Crystal record: V5Pd7 (C2/m)

The starting structure is a calculated one from the Alexandria database (agm003293295).

Method
Our DFT code relaxed the cell in r2SCAN, with our DFT code's soft PAW datasets, plane waves to 500 eV, Gaussian smearing of 0.1 eV. That geometry also served for the hybrid HSE06 (our DFT code). A copy was also relaxed with PBEsol (our DFT code).

Computing times, on virtual CPUs of a shared AMD EPYC server
Method | k-points | One run
r2SCAN (our DFT code) | 9×9×3 | 2.1 min on 1 CPU
r2SCAN (VASP) | 9×9×3 | not given
PBEsol (our DFT code) | 9×9×3 | 84 s on 1 CPU
TM (VASP) | 9×9×3 | not given
r2SCAN (our DFT code, second run) | 9×9×3 | 65 s on 1 CPU
HSE06 (our DFT code) | 9×9×3 | 2.6 min on 8 CPUs
One run is the wall time to compute the 12-atom cell from scratch, at fixed geometry with those k-points, plus any analysis of its bands, orbitals and charges, which differs between methods.

HSE06 tends to make a metal's bands too wide and its moments too large, so a GGA is often nearer to measurement. The density of states is a broadened average over interpolated bands, and can be 20% or more from the value at the Fermi level itself.

Properties
Formation energy (eV/atom): r2SCAN gives −0.214, PBEsol gives −0.242
Volume per atom (Å³): r2SCAN gives 14.04, PBEsol gives 13.77
Bulk modulus (GPa): PBEsol gives 220
Density of states within 0.4 eV of E_F (states/eV per atom): r2SCAN gives 0.95, HSE06 gives 0.69, PBEsol gives 0.99
Shear modulus (GPa): PBEsol gives 91
Debye temperature from elasticity (K): PBEsol gives 418

It has no band gap in r2SCAN, and the states at the Fermi level are mainly V d and Pd d. It has none in HSE06 either. The force field MEAM disagrees on the shear modulus, giving 60 GPa.

Stability
At 0 K, PBEsol finds no imaginary vibration at the zone centre.

Structure
The crystal is monoclinic (C2/m). Its primitive cell in fractional coordinates:
a, b, c = 4.723, 4.723, 10.8 Å; α, β, γ = 107.09°, 107.09°, 47.59°
V 0 0 0
V 0.0016 0.0016 0.7536
V 0.9984 0.9984 0.2464
V 0.3269 0.3269 0.5762
V 0.6731 0.6731 0.4238
Pd 0 0 0.5
Pd 0.3349 0.3349 0.3375
Pd 0.6651 0.6651 0.6625
Pd 0.3372 0.3372 0.0848
Pd 0.6628 0.6628 0.9152
Pd 0.3361 0.3361 0.8278
Pd 0.6639 0.6639 0.1722